Crystal record: Ga2ScIn3N6 (P1)

Ga2ScIn3N6 was modelled from GaAl2N3 (Imm2; itself made from AlN by substitution) by replacing Al by In, then replacing 25% of the In by Sc in an ordered pattern.

The geometry is from HSE06 (VASP, 520 eV cutoff). Values from r2SCAN (VASP) and the machine-learned potential PET-OMat-S follow a separate relaxation.

Computing times, on virtual CPUs of a shared AMD EPYC server
Method | k-points | One run
HSE06 (VASP) | 3×3×3 | 18 min on 16 CPUs
r2SCAN (VASP) | 6×6×5 | 3.7 min on 8 CPUs
PET-OMat-S | n/a | under 1 s on 1 CPU
One run is the wall time to compute the 12-atom cell from scratch, at fixed geometry with those k-points, plus any analysis of its bands, orbitals and charges, which differs between methods. Semilocal runs correct the energies, forces and stresses of HSE06 (VASP) for a coarse k-mesh, and a single run's time leaves them out.

The HSE06 k-mesh is coarse, which can put its gap about 0.05 eV off.

Band gap (eV): HSE06 gives 2.00, r2SCAN gives 1.26
Formation energy (eV/atom): HSE06 gives −0.438, r2SCAN gives −0.556, PET-OMat-S gives −0.392
Volume per atom (Å³): HSE06 gives 13.85, r2SCAN gives 13.95, PET-OMat-S gives 14.32
Bulk modulus (GPa): PET-OMat-S gives 134
Harmonic-mean electron mass (m_e): r2SCAN gives 0.164

In HSE06 the gap is direct in this ordered cell; the valence edge is mainly N p; the conduction edge is mainly N s and In s.

At 0 K, PET-OMat-S finds no imaginary vibration at the zone centre.

The crystal is triclinic (P1). Its primitive cell in POSCAR format:
Ga2ScIn3N6
1.0
-1.6881 5.104 2.4121
-1.6881 -5.103 2.4101
3.3764 0.001 4.8224
N Sc In Ga
6 1 3 2
Direct
0.0472 0.7278 0.3872
0.5407 0.2283 0.8845
0.8589 0.8582 0.859
0.3572 0.3649 0.3607
0.719 0.0316 0.388
0.2316 0.5432 0.8749
0.3354 0.6638 0.4996
0.8364 0.1638 0.0002
0.6631 0.3365 0.4985
0.1637 0.8342 0.0001
0.999 0.9992 0.4978
0.4977 0.4986 0.9995